Relaxed structures: WSe2

In a sheet of WSe2, one Se atom in 24 was replaced by P, As or Br. All runs used one cell of 36 atoms, in which the atoms and the in-plane lattice relaxed.

P substituting for Se in a sheet of WSe2, 1 in 24, relaxed in PBEsol (VASP):
36
Lattice="9.801 5.6586 0 -9.801 5.6586 0 0 0 16.3673" pbc="T T F"
Se -3.235 1.882 6.506
Se 3.235 1.882 6.506
Se -8.18 4.745 6.506
Se -4.9 4.715 6.499
Se -1.614 4.69 6.506
Se 1.614 4.69 6.506
Se 4.9 4.715 6.499
Se 8.18 4.745 6.506
Se -3.267 7.545 6.491
Se 0 7.546 6.499
Se 3.267 7.545 6.491
P 0 1.886 6.593
W -1.594 0.966 8.197
W 1.594 0.966 8.197
W 0 3.727 8.197
W -3.266 3.772 8.18
W 3.266 3.772 8.18
W -4.902 6.606 8.174
W -1.636 6.599 8.174
W 1.636 6.599 8.174
W 4.902 6.606 8.174
W -3.263 9.43 8.174
W 0 9.433 8.18
W 3.263 9.43 8.174
Se -3.271 1.889 9.859
Se 0 1.886 9.92
Se 3.271 1.889 9.859
Se -4.904 4.717 9.85
Se -1.638 4.717 9.859
Se 1.638 4.717 9.859
Se 4.904 4.717 9.85
Se -3.267 7.545 9.853
Se 0 7.541 9.85
Se 3.267 7.545 9.853
Se -1.633 10.37 9.859
Se 1.633 10.37 9.859

As substituting for Se in a sheet of WSe2, 1 in 24, relaxed in PBEsol (VASP):
36
Lattice="9.8119 5.6649 0 -9.8119 5.6649 0 0 0 16.3673" pbc="T T F"
As 0 1.888 6.437
Se -3.252 1.885 6.511
Se 3.252 1.885 6.511
Se -8.184 4.739 6.511
Se -4.905 4.72 6.508
Se -1.623 4.706 6.511
Se 1.623 4.706 6.511
Se 4.905 4.72 6.508
Se 8.184 4.739 6.511
Se -3.271 7.553 6.502
Se 0 7.554 6.508
Se 3.271 7.553 6.502
W -1.612 0.958 8.193
W 1.612 0.958 8.193
W 0 3.749 8.193
W -3.268 3.775 8.185
W 3.268 3.775 8.185
W -4.906 6.612 8.183
W -1.638 6.608 8.183
W 1.638 6.608 8.183
W 4.906 6.612 8.183
W -3.268 9.44 8.183
W 0 9.444 8.185
W 3.268 9.44 8.183
Se -3.273 1.889 9.863
Se 0 1.888 9.887
Se 3.273 1.889 9.863
Se -4.907 4.721 9.857
Se -1.637 4.722 9.863
Se 1.637 4.722 9.863
Se 4.907 4.721 9.857
Se -3.271 7.553 9.861
Se 0 7.552 9.857
Se 3.271 7.553 9.861
Se -1.636 10.383 9.863
Se 1.636 10.383 9.863

Br substituting for Se in a sheet of WSe2, 1 in 24, relaxed in PBEsol (VASP):
36
Lattice="9.8004 5.6583 0 -9.8004 5.6583 0 0 0 16.3673" pbc="T T F"
Br 0 1.886 6.427
Se -4.887 4.708 6.524
Se -1.635 4.728 6.489
Se 1.635 4.728 6.489
Se 4.887 4.708 6.524
Se -6.522 7.54 6.489
Se -3.267 7.544 6.51
Se 3.267 7.544 6.51
Se 6.522 7.54 6.489
Se 0 7.559 6.524
Se -1.643 10.366 6.489
Se 1.643 10.366 6.489
W -3.229 3.75 8.187
W 0 3.821 8.187
W 3.229 3.75 8.187
W -8.125 6.577 8.187
W -4.91 6.612 8.188
W -1.637 6.587 8.188
W 1.637 6.587 8.188
W 4.91 6.612 8.188
W 8.125 6.577 8.187
W -3.253 9.434 8.188
W 3.253 9.434 8.188
W 0 9.474 8.187
Se 0 1.886 9.823
Se -8.159 4.724 9.882
Se -4.891 4.71 9.854
Se -1.622 4.718 9.882
Se 1.622 4.718 9.882
Se 4.891 4.71 9.854
Se 8.159 4.724 9.882
Se -6.537 7.533 9.882
Se -3.267 7.544 9.867
Se 3.267 7.544 9.867
Se 6.537 7.533 9.882
Se 0 7.556 9.854
